Relaxed structures: Mg4Pt2PdAu

One point defect at a time was put into Mg4Pt2PdAu: Mg vacancy (14-fold site); Au-on-Pt antisite; Au vacancy. The perfect cell has 32 atoms. Its lattice was held, and the atoms relaxed.

A neutral Mg vacancy (14-fold site) in Mg4Pt2PdAu (R-3m), 32-atom cell, relaxed in r2SCAN:
{"group": "R3m", "cell": {"a": 8.978, "c": 22.019}, "sites": [["Au", "3a", 0, 0, 0.4911], ["Au", "9b", 0.0013, 0.5006, 0.501], ["Mg", "3a", 0, 0, 0.1234], ["Mg", "3a", 0, 0, 0.6252], ["Mg", "3a", 0, 0, 0.8767], ["Mg", "9b", 0, 0.5, 0.3738], ["Mg", "9b", 0.0006, 0.5003, 0.1225], ["Mg", "9b", 0.1686, 0.3371, 0.2101], ["Mg", "9b", 0.1697, 0.3395, 0.9614], ["Pd", "3a", 0, 0, 0.9995], ["Pd", "9b", 0.0048, 0.5024, 0.0005], ["Pt", "3a", 0, 0, 0.2492], ["Pt", "3a", 0, 0, 0.7495], ["Pt", "9b", 0.0003, 0.5002, 0.7503], ["Pt", "9b", 0.1681, 0.3361, 0.5842]]}

A neutral Mg vacancy (14-fold site) in Mg4Pt2PdAu (R-3m), 32-atom cell, relaxed in PBEsol:
{"group": "R3m", "cell": {"a": 8.95, "c": 21.947}, "sites": [["Au", "3a", 0, 0, 0.5098], ["Au", "9b", 0.1669, 0.3339, 0.8322], ["Mg", "3a", 0, 0, 0.1235], ["Mg", "3a", 0, 0, 0.375], ["Mg", "3a", 0, 0, 0.8768], ["Mg", "9b", 0.0001, 0.5, 0.8774], ["Mg", "9b", 0.0002, 0.5001, 0.6262], ["Mg", "9b", 0.0043, 0.5021, 0.1232], ["Mg", "9b", 0.0062, 0.5031, 0.3718], ["Pd", "3a", 0, 0, 0.0006], ["Pd", "9b", 0.1692, 0.3384, 0.3326], ["Pt", "3a", 0, 0, 0.2505], ["Pt", "3a", 0, 0, 0.7506], ["Pt", "9b", 0.0011, 0.5006, 0.2496], ["Pt", "9b", 0.0032, 0.5016, 0.7492]]}

A neutral Au-on-Pt antisite in Mg4Pt2PdAu (R-3m), 32-atom cell, relaxed in r2SCAN:
{"group": "R3m", "cell": {"a": 8.978, "c": 22.019}, "sites": [["Au", "3a", 0, 0, 0.2521], ["Au", "3a", 0, 0, 0.5004], ["Au", "9b", 0.001, 0.5005, 0.4996], ["Mg", "3a", 0, 0, 0.1222], ["Mg", "3a", 0, 0, 0.376], ["Mg", "3a", 0, 0, 0.6268], ["Mg", "3a", 0, 0, 0.8766], ["Mg", "9b", 0.0007, 0.5004, 0.3734], ["Mg", "9b", 0.0056, 0.5028, 0.6269], ["Mg", "9b", 0.1667, 0.3334, 0.4565], ["Mg", "9b", 0.1684, 0.3369, 0.2093], ["Pd", "3a", 0, 0, 0.0002], ["Pd", "9b", 0.0004, 0.5002, 0.9998], ["Pt", "3a", 0, 0, 0.7499], ["Pt", "9b", 0.0002, 0.5001, 0.2501], ["Pt", "9b", 0.0005, 0.5002, 0.7497]]}

A neutral Au-on-Pt antisite in Mg4Pt2PdAu (R-3m), 32-atom cell, relaxed in PBEsol:
{"group": "R3m", "cell": {"a": 8.95, "c": 21.947}, "sites": [["Au", "3a", 0, 0, 0.4996], ["Au", "3a", 0, 0, 0.7481], ["Au", "9b", 0.1673, 0.3346, 0.8338], ["Mg", "3a", 0, 0, 0.1233], ["Mg", "3a", 0, 0, 0.3732], ["Mg", "3a", 0, 0, 0.6242], ["Mg", "3a", 0, 0, 0.8777], ["Mg", "9b", 0.0032, 0.5016, 0.124], ["Mg", "9b", 0.1667, 0.3334, 0.2102], ["Mg", "9b", 0.167, 0.3341, 0.96], ["Mg", "9b", 0.1693, 0.3386, 0.7064], ["Pd", "3a", 0, 0, 0.9997], ["Pd", "9b", 0.1669, 0.3337, 0.3335], ["Pt", "3a", 0, 0, 0.25], ["Pt", "9b", 0.1668, 0.3336, 0.0833], ["Pt", "9b", 0.1669, 0.3339, 0.5835]]}

A neutral Au vacancy in Mg4Pt2PdAu (R-3m), 32-atom cell, relaxed in r2SCAN:
{"group": "R-3m", "cell": {"a": 8.978, "c": 22.019}, "sites": [["Au", "9d", 0, 0.5, 0.5], ["Mg", "6c", 0, 0, 0.1245], ["Mg", "6c", 0, 0, 0.3765], ["Mg", "18h", 0.0033, 0.5016, 0.3739], ["Mg", "18h", 0.0109, 0.5054, 0.1247], ["Pd", "3a", 0, 0, 0], ["Pd", "9e", 0, 0.5, 0], ["Pt", "6c", 0, 0, 0.2502], ["Pt", "18h", 0.0036, 0.5018, 0.7489]]}

A neutral Au vacancy in Mg4Pt2PdAu (R-3m), 32-atom cell, relaxed in PBEsol:
{"group": "R-3m", "cell": {"a": 8.95, "c": 21.947}, "sites": [["Au", "9d", 0, 0.5, 0.5], ["Mg", "6c", 0, 0, 0.1245], ["Mg", "6c", 0, 0, 0.3766], ["Mg", "18h", 0.0034, 0.5017, 0.3739], ["Mg", "18h", 0.0115, 0.5057, 0.1248], ["Pd", "3a", 0, 0, 0], ["Pd", "9e", 0, 0.5, 0], ["Pt", "6c", 0, 0, 0.25], ["Pt", "18h", 0.0045, 0.5023, 0.7488]]}
